AgCu2InSe4 (I-42m)

AgCu2InSe4 was built from AgCd2InSe4 (I-42m) by replacing Cd by Cu.

r2SCAN: meta-GGA DFT, gave the structure
HSE06: hybrid DFT, relaxed for itself
PBEsol: plane-wave DFT, relaxed for itself
PET-MAD-S 1.6: machine-learned potential, relaxed for itself

Computing times, on virtual CPUs of a shared AMD EPYC server
Method | k-points | One run
r2SCAN | 9×9×9 | 2.8 min on 1 CPU
PBEsol | 9×9×9 | 2.1 min on 1 CPU
r2SCAN+SOC | 9×9×9 | 2.7 min on 4 CPUs
HSE06 | 9×9×9 | 2.4 min on 16 CPUs
PET-MAD-S 1.6 | n/a | under 1 s on 1 CPU
PBEsol+DMFT (w2dynamics) | 6×6×6 | not given
One run is the wall time to compute the 8-atom cell from scratch, at fixed geometry with those k-points, plus any analysis of its bands, orbitals and charges, which differs between methods. DMFT's k-points and times are for primitive cells, which can have fewer atoms, and one run covers its bands and all the iterations of its loop.

HSE06 tends to make a metal's bands too wide and its moments too large, so a GGA is often nearer to measurement. The density of states is a broadened average over interpolated bands, and can be 20% or more from the value at the Fermi level itself.

The crystal is tetragonal (I-42m). Its primitive cell in POSCAR format:
AgCu2InSe4
1.0
-2.8822 2.8822 5.71
2.8822 -2.8822 5.71
2.8822 2.8822 -5.71
Se Ag Cu In
4 1 2 1
Direct
0.1073 0.6111 0
0.3889 0.3889 0.4962
0.6111 0.1073 0
0.8927 0.8927 0.5038
0 0 0
0.25 0.75 0.5
0.75 0.25 0.5
0.5 0.5 0

Property | r2SCAN | HSE06 | PBEsol | PET-MAD-S 1.6
Formation energy (eV/atom) | −0.329 | −0.280 | −0.218 | −0.319
Volume per atom (Å³) | 23.72 | 23.92 | 23.10 | 23.81
Bulk modulus (GPa) | n/a | n/a | 67 | 60
Density of states at E_F (states/eV per atom) | 0.68 | 0.55 | 0.64 | n/a
Shear modulus (GPa) | n/a | n/a | 12 | 11
Highest phonon at Γ (cm⁻¹) | 216 | n/a | 218 | 210

It has no band gap in r2SCAN, and the states at the Fermi level are mainly Se p and Cu d. It has none in HSE06 either. Dynamical mean-field theory (PBEsol+DMFT in w2dynamics; U = 9.4 eV and J = 0.98 eV on Cu d; a static U of 3 eV on Se p) describes the paramagnet at 600 K. Such results depend on U and J, and some true Mott insulators stay metals. The paramagnet is a Fermi liquid. It has a mass enhancement of 1.0 and no large unscreened d moment.

At 0 K, r2SCAN finds no imaginary vibration at the zone centre.